Relaxed structures: Zr2Ni2Sn

In Zr2Ni2Sn, every Zr atom was replaced by Sc, Hf or Ta. Each began in the structure of Zr2Ni2Sn, and the atoms and the lattice relaxed within its symmetry.

Zr2Ni2Sn (Cmmm), relaxed in LDA (VASP):
{"group": "Cmmm", "cell": {"a": 3.947, "b": 12.969, "c": 3.267}, "sites": [["Ni", "4j", 0, 0.3033, 0.5], ["Sn", "2c", 0, 0.5, 0.5], ["Zr", "4i", 0, 0.1411, 0]]}

Zr2Ni2Sn (Cmmm), relaxed in r2SCAN-L (VASP):
{"group": "Cmmm", "cell": {"a": 4.032, "b": 13.176, "c": 3.331}, "sites": [["Ni", "4j", 0, 0.3035, 0.5], ["Sn", "2c", 0, 0.5, 0.5], ["Zr", "4i", 0, 0.1413, 0]]}

Sc2Ni2Sn (Cmmm), relaxed in PBEsol (our DFT code):
{"group": "Cmmm", "cell": {"a": 3.864, "b": 13.317, "c": 3.29}, "sites": [["Ni", "4j", 0, 0.3044, 0.5], ["Sc", "4i", 0, 0.14, 0], ["Sn", "2c", 0, 0.5, 0.5]]}

Sc2Ni2Sn (Cmmm), relaxed in HSE06 (our DFT code):
{"group": "Cmmm", "cell": {"a": 3.776, "b": 13.555, "c": 3.378}, "sites": [["Ni", "4j", 0, 0.3069, 0.5], ["Sc", "4i", 0, 0.1392, 0], ["Sn", "2c", 0, 0.5, 0.5]]}

Hf2Ni2Sn (Cmmm), relaxed in PBEsol (our DFT code):
{"group": "Cmmm", "cell": {"a": 3.975, "b": 13.007, "c": 3.265}, "sites": [["Hf", "4i", 0, 0.1434, 0], ["Ni", "4j", 0, 0.3039, 0.5], ["Sn", "2c", 0, 0.5, 0.5]]}

Hf2Ni2Sn (Cmmm), relaxed in HSE06 (our DFT code):
{"group": "Cmmm", "cell": {"a": 4.009, "b": 13.065, "c": 3.286}, "sites": [["Hf", "4i", 0, 0.144, 0], ["Ni", "4j", 0, 0.3047, 0.5], ["Sn", "2c", 0, 0.5, 0.5]]}

Ta2Ni2Sn (Cmmm), unstable to distortion according to a learned potential, relaxed in PBEsol (our DFT code):
{"group": "Cmmm", "cell": {"a": 4.128, "b": 12.652, "c": 2.909}, "sites": [["Ni", "4j", 0, 0.3005, 0.5], ["Sn", "2c", 0, 0.5, 0.5], ["Ta", "4i", 0, 0.1318, 0]]}

Ta2Ni2Sn (Cmmm), unstable to distortion according to a learned potential, relaxed in LDA (VASP):
{"group": "Cmmm", "cell": {"a": 4.099, "b": 12.567, "c": 2.885}, "sites": [["Ni", "4j", 0, 0.3003, 0.5], ["Sn", "2c", 0, 0.5, 0.5], ["Ta", "4i", 0, 0.1319, 0]]}

Ta2Ni2Sn (Cmmm), unstable to distortion according to a learned potential, relaxed in r2SCAN-L (VASP):
{"group": "Cmmm", "cell": {"a": 4.162, "b": 12.734, "c": 2.94}, "sites": [["Ni", "4j", 0, 0.3007, 0.5], ["Sn", "2c", 0, 0.5, 0.5], ["Ta", "4i", 0, 0.1316, 0]]}

Ta2Ni2Sn (Cmmm), unstable to distortion according to a learned potential, relaxed in HISS (our DFT code):
{"group": "Cmmm", "cell": {"a": 4.114, "b": 12.591, "c": 2.937}, "sites": [["Ni", "4j", 0, 0.3019, 0.5], ["Sn", "2c", 0, 0.5, 0.5], ["Ta", "4i", 0, 0.1338, 0]]}

Ta2Ni2Sn (Cmmm), unstable to distortion according to a learned potential, relaxed in HSE06 (our DFT code):
{"group": "Cmmm", "cell": {"a": 4.125, "b": 12.658, "c": 2.947}, "sites": [["Ni", "4j", 0, 0.3015, 0.5], ["Sn", "2c", 0, 0.5, 0.5], ["Ta", "4i", 0, 0.1338, 0]]}

Ta2Ni2Sn (Cmmm), held on the lattice of Zr2Ni2Sn, relaxed in r2SCAN (our DFT code):
{"group": "Cmmm", "cell": {"a": 4.02, "b": 13.141, "c": 3.322}, "sites": [["Ni", "4j", 0, 0.302, 0.5], ["Sn", "2c", 0, 0.5, 0.5], ["Ta", "4i", 0, 0.1505, 0]]}

Ta2Ni2Sn (Cmmm), held on the lattice of Zr2Ni2Sn, relaxed in PBEsol (our DFT code):
{"group": "Cmmm", "cell": {"a": 3.986, "b": 13.069, "c": 3.291}, "sites": [["Ni", "4j", 0, 0.3019, 0.5], ["Sn", "2c", 0, 0.5, 0.5], ["Ta", "4i", 0, 0.1487, 0]]}

Ta2Ni2Sn (Cmmm), held on the lattice of Zr2Ni2Sn, relaxed in HSE06 (our DFT code):
{"group": "Cmmm", "cell": {"a": 4.012, "b": 13.125, "c": 3.307}, "sites": [["Ni", "4j", 0, 0.3024, 0.5], ["Sn", "2c", 0, 0.5, 0.5], ["Ta", "4i", 0, 0.1504, 0]]}
